Relaxed structures: Ta2NbMo4

The amount of W in Ta2NbMo4 was varied, by putting it in place of one Mo atom (site 3 of 4) in cells of 28, 14 and 7 atoms. In each cell the atoms and the lattice relaxed.

W substituting for Mo (site 3 of 4) in Ta2NbMo4 (Fmm2), 12.5% W, relaxed in PBE (Quantum ESPRESSO):
14
Lattice="-3.2105 0 0 0 4.609 0 0 -2.3045 -15.8585" pbc="T T T"
Ta 0 0 -13.697
Ta -1.605 2.304 -13.694
Nb -1.605 0 -11.274
Nb 0 2.304 -11.273
Mo 0 0 -9.016
Mo -1.605 2.304 -9.014
Ta -1.605 0 -6.755
Ta 0 2.304 -6.744
W 0 0 -4.461
Mo -1.605 2.304 -4.461
Mo -1.605 0 -2.275
Mo 0 2.304 -2.281
Mo 0 0 -0.102
Mo -1.605 2.304 -0.103

W substituting for Mo (site 3 of 4) in Ta2NbMo4 (Fmm2), 25% W, relaxed in PBE (Quantum ESPRESSO):
7
Lattice="1.6065 2.304 0 -1.6065 2.304 0 1.6065 0 15.8657" pbc="T T T"
Ta 0 2.304 2.164
Nb 1.607 2.304 4.582
Mo 0 2.304 6.844
Ta 1.607 2.304 9.109
W 0 2.304 11.405
Mo 1.607 2.304 13.593
Mo 0 2.304 15.767

W substituting for Mo (site 3 of 4) in Ta2NbMo4 (Fmm2), 25% W, relaxed in revTPSS (VASP):
7
Lattice="1.5945 2.2839 0 -1.5945 2.2839 0 1.5945 0 15.7673" pbc="T T T"
Ta 0 2.284 2.155
Nb 1.594 2.284 4.55
Mo 0 2.284 6.8
Ta 1.594 2.284 9.049
W 0 2.284 11.329
Mo 1.594 2.284 13.51
Mo 0 2.284 15.676
